Relaxed structures: HfAlC2

In HfAlC2, every Hf atom was replaced by Ti or Zr. Each began in the structure of HfAlC2, and the atoms and the lattice relaxed within its symmetry.

HfAlC2 (P4/mmm), relaxed in BEEF-vdW (VASP):
{"group": "P4/mmm", "cell": {"a": 3.209, "c": 4.477}, "sites": [["Al", "1d", 0.5, 0.5, 0.5], ["C", "1b", 0, 0, 0.5], ["C", "1c", 0.5, 0.5, 0], ["Hf", "1a", 0, 0, 0]]}

HfAlC2 (P4/mmm), relaxed in LDA (GPAW):
{"group": "P4/mmm", "cell": {"a": 3.167, "c": 4.4}, "sites": [["Al", "1d", 0.5, 0.5, 0.5], ["C", "1b", 0, 0, 0.5], ["C", "1c", 0.5, 0.5, 0], ["Hf", "1a", 0, 0, 0]]}

HfAlC2 (P4/mmm), relaxed in r2SCAN+rVV10 (VASP):
{"group": "P4/mmm", "cell": {"a": 3.194, "c": 4.447}, "sites": [["Al", "1d", 0.5, 0.5, 0.5], ["C", "1b", 0, 0, 0.5], ["C", "1c", 0.5, 0.5, 0], ["Hf", "1a", 0, 0, 0]]}

TiAlC2 (P4/mmm), relaxed in r2SCAN (VASP):
{"group": "P4/mmm", "cell": {"a": 3.038, "c": 4.323}, "sites": [["Al", "1d", 0.5, 0.5, 0.5], ["C", "1b", 0, 0, 0.5], ["C", "1c", 0.5, 0.5, 0], ["Ti", "1a", 0, 0, 0]]}

TiAlC2 (P4/mmm), relaxed in BEEF-vdW (VASP):
{"group": "P4/mmm", "cell": {"a": 3.045, "c": 4.335}, "sites": [["Al", "1d", 0.5, 0.5, 0.5], ["C", "1b", 0, 0, 0.5], ["C", "1c", 0.5, 0.5, 0], ["Ti", "1a", 0, 0, 0]]}

TiAlC2 (P4/mmm), relaxed in LDA (GPAW):
{"group": "P4/mmm", "cell": {"a": 3.004, "c": 4.265}, "sites": [["Al", "1d", 0.5, 0.5, 0.5], ["C", "1b", 0, 0, 0.5], ["C", "1c", 0.5, 0.5, 0], ["Ti", "1a", 0, 0, 0]]}

TiAlC2 (P4/mmm), relaxed in r2SCAN+rVV10 (VASP):
{"group": "P4/mmm", "cell": {"a": 3.034, "c": 4.318}, "sites": [["Al", "1d", 0.5, 0.5, 0.5], ["C", "1b", 0, 0, 0.5], ["C", "1c", 0.5, 0.5, 0], ["Ti", "1a", 0, 0, 0]]}

ZrAlC2 (P4/mmm), relaxed in r2SCAN (VASP):
{"group": "P4/mmm", "cell": {"a": 3.245, "c": 4.445}, "sites": [["Al", "1d", 0.5, 0.5, 0.5], ["C", "1b", 0, 0, 0.5], ["C", "1c", 0.5, 0.5, 0], ["Zr", "1a", 0, 0, 0]]}

ZrAlC2 (P4/mmm), relaxed in BEEF-vdW (VASP):
{"group": "P4/mmm", "cell": {"a": 3.247, "c": 4.47}, "sites": [["Al", "1d", 0.5, 0.5, 0.5], ["C", "1b", 0, 0, 0.5], ["C", "1c", 0.5, 0.5, 0], ["Zr", "1a", 0, 0, 0]]}

ZrAlC2 (P4/mmm), relaxed in LDA (GPAW):
{"group": "P4/mmm", "cell": {"a": 3.201, "c": 4.373}, "sites": [["Al", "1d", 0.5, 0.5, 0.5], ["C", "1b", 0, 0, 0.5], ["C", "1c", 0.5, 0.5, 0], ["Zr", "1a", 0, 0, 0]]}

ZrAlC2 (P4/mmm), relaxed in r2SCAN+rVV10 (VASP):
{"group": "P4/mmm", "cell": {"a": 3.241, "c": 4.439}, "sites": [["Al", "1d", 0.5, 0.5, 0.5], ["C", "1b", 0, 0, 0.5], ["C", "1c", 0.5, 0.5, 0], ["Zr", "1a", 0, 0, 0]]}

TiAlC2 (P4/mmm), held on the lattice of HfAlC2, relaxed in r2SCAN (VASP):
{"group": "P4/mmm", "cell": {"a": 3.198, "c": 4.453}, "sites": [["Al", "1d", 0.5, 0.5, 0.5], ["C", "1b", 0, 0, 0.5], ["C", "1c", 0.5, 0.5, 0], ["Ti", "1a", 0, 0, 0]]}

TiAlC2 (P4/mmm), held on the lattice of HfAlC2, relaxed in PBEsol (VASP):
{"group": "P4/mmm", "cell": {"a": 3.185, "c": 4.434}, "sites": [["Al", "1d", 0.5, 0.5, 0.5], ["C", "1b", 0, 0, 0.5], ["C", "1c", 0.5, 0.5, 0], ["Ti", "1a", 0, 0, 0]]}

TiAlC2 (P4/mmm), held on the lattice of HfAlC2, relaxed in BEEF-vdW (VASP):
{"group": "P4/mmm", "cell": {"a": 3.209, "c": 4.477}, "sites": [["Al", "1d", 0.5, 0.5, 0.5], ["C", "1b", 0, 0, 0.5], ["C", "1c", 0.5, 0.5, 0], ["Ti", "1a", 0, 0, 0]]}

TiAlC2 (P4/mmm), held on the lattice of HfAlC2, relaxed in LDA (GPAW):
{"group": "P4/mmm", "cell": {"a": 3.167, "c": 4.401}, "sites": [["Al", "1d", 0.5, 0.5, 0.5], ["C", "1b", 0, 0, 0.5], ["C", "1c", 0.5, 0.5, 0], ["Ti", "1a", 0, 0, 0]]}

TiAlC2 (P4/mmm), held on the lattice of HfAlC2, relaxed in r2SCAN+rVV10 (VASP):
{"group": "P4/mmm", "cell": {"a": 3.194, "c": 4.447}, "sites": [["Al", "1d", 0.5, 0.5, 0.5], ["C", "1b", 0, 0, 0.5], ["C", "1c", 0.5, 0.5, 0], ["Ti", "1a", 0, 0, 0]]}
